Relaxed structures: GeSi3C3Sn

In GeSi3C3Sn, every Ge atom was replaced by Ta or Pb. Each began in the structure of GeSi3C3Sn, and the atoms and the lattice relaxed within its symmetry.

TaSi3C3Sn (Pmm2), held on the lattice of GeSi3C3Sn, relaxed in PBE (VASP):
{"group": "Pmm2", "cell": {"a": 3.138, "b": 7.381, "c": 4.773}, "sites": [["C", "1a", 0, 0, 0.9867], ["C", "2h", 0.5, 0.1117, 0.5235], ["Si", "1c", 0.5, 0, 0.1807], ["Si", "2g", 0, 0.1854, 0.7102], ["Sn", "1d", 0.5, 0.5, 0.4348], ["Ta", "1b", 0, 0.5, 0.9305]]}
